Relaxed structures: CdSn3S2Se2

Biaxial strain was applied to CdSn3S2Se2 in the (0001) plane. Positive strain is tensile. Indices refer to the conventional cell of the ordered crystal (R-3m). The atoms and the rest of the lattice relaxed, so that the only stress is the imposed one.

CdSn3S2Se2 (R-3m), unstable to distortion according to a learned potential, relaxed in LDA (Quantum ESPRESSO):
{"group": "R-3m", "cell": {"a": 4.047, "c": 39.303}, "sites": [["Cd", "3a", 0, 0, 0], ["S", "6c", 0, 0, 0.3692], ["Se", "6c", 0, 0, 0.1219], ["Sn", "3b", 0, 0, 0.5], ["Sn", "6c", 0, 0, 0.256]]}

CdSn3S2Se2 (R-3m), -1% biaxial strain in the (0001) plane, relaxed in LDA (Quantum ESPRESSO):
{"group": "R-3m", "cell": {"a": 4.006, "c": 39.777}, "sites": [["Cd", "3a", 0, 0, 0], ["S", "6c", 0, 0, 0.3693], ["Se", "6c", 0, 0, 0.1219], ["Sn", "3b", 0, 0, 0.5], ["Sn", "6c", 0, 0, 0.2559]]}

CdSn3S2Se2 (R-3m), -0.5% biaxial strain in the (0001) plane, relaxed in LDA (Quantum ESPRESSO):
{"group": "R-3m", "cell": {"a": 4.027, "c": 39.549}, "sites": [["Cd", "3a", 0, 0, 0], ["S", "6c", 0, 0, 0.3692], ["Se", "6c", 0, 0, 0.1219], ["Sn", "3b", 0, 0, 0.5], ["Sn", "6c", 0, 0, 0.256]]}

CdSn3S2Se2 (R-3m), +0.5% biaxial strain in the (0001) plane, relaxed in LDA (Quantum ESPRESSO):
{"group": "R-3m", "cell": {"a": 4.067, "c": 39.069}, "sites": [["Cd", "3a", 0, 0, 0], ["S", "6c", 0, 0, 0.3692], ["Se", "6c", 0, 0, 0.1219], ["Sn", "3b", 0, 0, 0.5], ["Sn", "6c", 0, 0, 0.256]]}

CdSn3S2Se2 (R-3m), +1% biaxial strain in the (0001) plane, relaxed in LDA (Quantum ESPRESSO):
{"group": "R-3m", "cell": {"a": 4.087, "c": 38.845}, "sites": [["Cd", "3a", 0, 0, 0], ["S", "6c", 0, 0, 0.3692], ["Se", "6c", 0, 0, 0.1218], ["Sn", "3b", 0, 0, 0.5], ["Sn", "6c", 0, 0, 0.2561]]}

CdSn3S2Se2 (R-3m), +1% biaxial strain in the (0001) plane, other dimensions held, relaxed in LDA (Quantum ESPRESSO):
{"group": "R-3m", "cell": {"a": 4.087, "c": 39.303}, "sites": [["Cd", "3a", 0, 0, 0], ["S", "6c", 0, 0, 0.3692], ["Se", "6c", 0, 0, 0.1219], ["Sn", "3b", 0, 0, 0.5], ["Sn", "6c", 0, 0, 0.256]]}
